Cubic MgZnCo4S8 from first principles

The starting structure is Materials Project mp-2228597.

How was it computed?
The geometry is from r2SCAN (VASP, 450 eV cutoff) under symmetry constraints. Single-point runs followed with the hybrid HSE06 (VASP). Values from PBEsol (GPAW) follow a separate relaxation.

Computing times, on virtual CPUs of a shared Intel Xeon server
Method | k-points | One run
r2SCAN (VASP) | 6×6×6 | not given
PBEsol (GPAW) | 6×6×6 | 3.9 min on 4 CPUs
MS2 (GPAW) | 6×6×6 | 13 min on 6 CPUs
HSE06 (VASP) | 3×3×3 | not given
M06-SX (VASP) | 3×3×3 | not given
PBEsol+DMFT (w2dynamics) | 6×6×6 | not given
One run is the wall time to compute the 14-atom cell from scratch, at fixed geometry with those k-points, plus any analysis of its bands, orbitals and charges, which differs between methods. DMFT's k-points and times are for primitive cells, which can have fewer atoms, and one run covers its bands and all the iterations of its loop.

The properties listed below are for a state with no moment on Co. The formation energy's elemental references include the S8 molecule. Optical values are for the mean permittivity over polarisations, from direct transitions, broadened by 0.1 eV or more, and lack excitons, local fields and phonons. They have a k-mesh of their own (10×10×10), which can leave them a few per cent off. For HSE06 they come from the transitions of r2SCAN, all moved by the difference between the direct gaps, which can jump by a few tenths of an eV where that gap changes its k-point or its bands. The onset of absorption is not the band gap. In tests on known crystals, it was typically 23% too low in PBEsol and 8% too low in r2SCAN, but 9% too high with the hybrid HSE06. In tests on transparent crystals, the index at 589 nm was typically 11% too high in PBEsol and 6% too high in r2SCAN, and 3 or 4% off with the hybrid HSE06.

Where are the atoms?
data_MgZnCo4S8
_symmetry_space_group_name_H-M 'F-43m'
_symmetry_Int_Tables_number 216
_cell_length_a 9.665
_cell_length_b 9.665
_cell_length_c 9.665
_cell_angle_alpha 90
_cell_angle_beta 90
_cell_angle_gamma 90
loop_
_atom_site_label
_atom_site_fract_x
_atom_site_fract_y
_atom_site_fract_z
Mg1 0 0 0
S1 0.1102 0.1102 0.3898
S2 0.1423 0.1423 0.8577
Co1 0.1254 0.1254 0.6254
Zn1 0.25 0.25 0.25

What is known of its stability?
At 0 K, the machine-learned potential MACE-MPA-0 finds no imaginary vibration at the zone centre.

What does the calculation predict?
Band gap (eV): r2SCAN gives 1.04, HSE06 gives 1.79, PBEsol gives 0.55
Formation energy (eV/atom): r2SCAN gives −0.723, PBEsol gives −0.667
Volume per atom (Å³): r2SCAN gives 16.12, PBEsol gives 15.75
Onset of strong absorption (10 per μm), in eV: r2SCAN gives 1.55, HSE06 gives 2.74, PBEsol gives 1.09
Reflectance at 589 nm (%): r2SCAN gives 44.3, HSE06 gives 29.7, PBEsol gives 43.5

In r2SCAN the gap is indirect; the valence edge is mainly S p and Co d; the conduction edge is mainly Co d. VdW-DF2 in the program VASP disagrees on the volume per atom, giving 17.74 Å³. Dynamical mean-field theory (PBEsol+DMFT in w2dynamics; U = 7.3 eV and J = 0.88 eV on Co d; a static U of 3 eV on S p) describes the paramagnet at 600 K. Such results depend on U and J, and a gap is typically 0.6 eV off. The paramagnet is an insulator, whose states are 66% Co d just below the gap and 54% just above. It has a gap of about 0.7 eV and no large unscreened d moment.